Relaxed structures: BPO4

The amount of Zn in BPO4 was varied, by putting it in place of one B atom in cells of 48 and 30 atoms. In each cell the atoms and the lattice relaxed.

Zn substituting for B in BPO4 (I-4), 12.5% Zn, spin-polarized, relaxed in r2SCAN (VASP):
{"group": "I-4", "cell": {"a": 8.851, "c": 13.387}, "sites": [["B", "2c", 0, 0.5, 0.25], ["B", "4e", 0, 0, 0.2531], ["B", "8g", 0.2333, 0.7438, 0.9932], ["O", "8g", 0.0596, 0.8812, 0.8115], ["O", "8g", 0.06, 0.3788, 0.3128], ["O", "8g", 0.0609, 0.8797, 0.3155], ["O", "8g", 0.1086, 0.3498, 0.8163], ["O", "8g", 0.1108, 0.6816, 0.932], ["O", "8g", 0.1213, 0.2005, 0.4473], ["O", "8g", 0.1341, 0.1633, 0.9471], ["O", "8g", 0.1432, 0.6873, 0.4348], ["P", "8g", 0.0054, 0.7468, 0.3779], ["P", "8g", 0.0184, 0.2369, 0.8769], ["Zn", "2d", 0, 0.5, 0.75]]}

Zn substituting for B in BPO4 (I-4), 12.5% Zn, spin-polarized, relaxed in PBEsol (VASP):
{"group": "I-4", "cell": {"a": 8.906, "c": 13.432}, "sites": [["B", "2c", 0, 0.5, 0.25], ["B", "4e", 0, 0, 0.2527], ["B", "8g", 0.2339, 0.7441, 0.9932], ["O", "8g", 0.0592, 0.8814, 0.8116], ["O", "8g", 0.0599, 0.3794, 0.3126], ["O", "8g", 0.0601, 0.88, 0.315], ["O", "8g", 0.1081, 0.3509, 0.8168], ["O", "8g", 0.1122, 0.6818, 0.9321], ["O", "8g", 0.1225, 0.2006, 0.4468], ["O", "8g", 0.134, 0.1639, 0.9478], ["O", "8g", 0.1431, 0.6881, 0.4348], ["P", "8g", 0.005, 0.7469, 0.3776], ["P", "8g", 0.018, 0.2374, 0.8773], ["Zn", "2d", 0, 0.5, 0.75]]}

Zn substituting for B in BPO4 (I-4), 20% Zn, spin-polarized, relaxed in r2SCAN (VASP):
{"group": "I-4", "cell": {"a": 10.095, "c": 6.743}, "sites": [["B", "8g", 0.0992, 0.3018, 0.9858], ["O", "8g", 0.0141, 0.376, 0.1226], ["O", "8g", 0.0164, 0.2008, 0.8894], ["O", "8g", 0.091, 0.1313, 0.359], ["O", "8g", 0.1092, 0.6578, 0.6609], ["O", "8g", 0.2095, 0.2353, 0.0879], ["P", "2c", 0, 0.5, 0.25], ["P", "8g", 0.1142, 0.7895, 0.7737], ["Zn", "2b", 0, 0, 0.5]]}

Zn substituting for B in BPO4 (I-4), 20% Zn, spin-polarized, relaxed in PBEsol (VASP):
{"group": "I-4", "cell": {"a": 10.165, "c": 6.758}, "sites": [["B", "8g", 0.0994, 0.8018, 0.7354], ["O", "8g", 0.0158, 0.8761, 0.8727], ["O", "8g", 0.0162, 0.7015, 0.6408], ["O", "8g", 0.0914, 0.6305, 0.1094], ["O", "8g", 0.1101, 0.157, 0.4124], ["O", "8g", 0.2092, 0.7356, 0.8368], ["P", "2a", 0, 0, 0], ["P", "8g", 0.1143, 0.2894, 0.5243], ["Zn", "2c", 0, 0.5, 0.25]]}
